Triclinic ZrS2I2 from first principles

The starting structure is a calculated one from the Alexandria database (agm002311098).

How was it computed?
VASP relaxed the cell in HSE06+D3, with PBE PAW potentials (S, Zr_sv, I_GW), a 450 eV cutoff, Gaussian smearing of 0.02 eV, 25% exact exchange screened at 0.2 1/Å, and energies, forces and stresses corrected to twice the k-points along each axis by r2SCAN's change. A copy was also relaxed with r2SCAN+D3(BJ) (VASP).

Computing times, on virtual CPUs of a shared Intel Xeon server
Method | k-points | One run
HSE06+D3 (VASP) | 2×2×2 | not given
r2SCAN+D3(BJ) (VASP) | 4×4×4 | not given
TASK (GPAW) | 4×4×4 | 10 min on 6 CPUs
ωB97X (VASP) | 3×2×2 | not given
One run is the wall time to compute the 10-atom cell from scratch, at fixed geometry with those k-points, plus any analysis of its bands, orbitals and charges, which differs between methods. Semilocal runs correct the energies, forces and stresses of HSE06+D3 (VASP) for a coarse k-mesh, and a single run's time leaves them out.

Spin-orbit coupling is left out of the properties listed below, though the crystal holds I. The formation energy's elemental references include the I2 molecule and the S8 molecule. HSE06+D3 (VASP): In tests on layered crystals, this functional mostly had a layer's own lattice within 1%, but put the layers 2 to 3% too far apart. The HSE06+D3 k-mesh is coarse, which can put its gap about 0.05 eV off.

Where are the atoms?
The crystal is triclinic (P-1). Its primitive cell in POSCAR format:
ZrS2I2
1.0
3.473 -6.2729 -0.0206
7.1864 -0.0003 0.0133
3.0799 -2.3795 7.0392
S Zr I
4 2 4
Direct
0.1283 0.048 0.7199
0.8717 0.952 0.2801
0.2875 0.7797 0.8924
0.7125 0.2203 0.1076
0.1363 0.135 0.0009
0.8637 0.865 0.9991
0.0288 0.416 0.2439
0.9712 0.584 0.7561
0.4331 0.8181 0.2453
0.5669 0.1819 0.7547

What does the calculation predict?
Property | Method and value
Band gap (eV) | HSE06+D3 gives 2.13, r2SCAN+D3(BJ) gives 1.47
Formation energy (eV/atom) | r2SCAN+D3(BJ) gives −1.309
Volume per atom (Å³) | HSE06+D3 gives 31.75, r2SCAN+D3(BJ) gives 30.94

ωB97X typically makes a semiconductor's gap 4.2 eV too wide. The hybrid ωB97X in the program VASP disagrees on the band gap, giving 6.78 eV.

What is known of its stability?
At 0 K, the machine-learned potential SevenNet-0+D3(BJ) finds no imaginary vibration in a supercell of 80 atoms.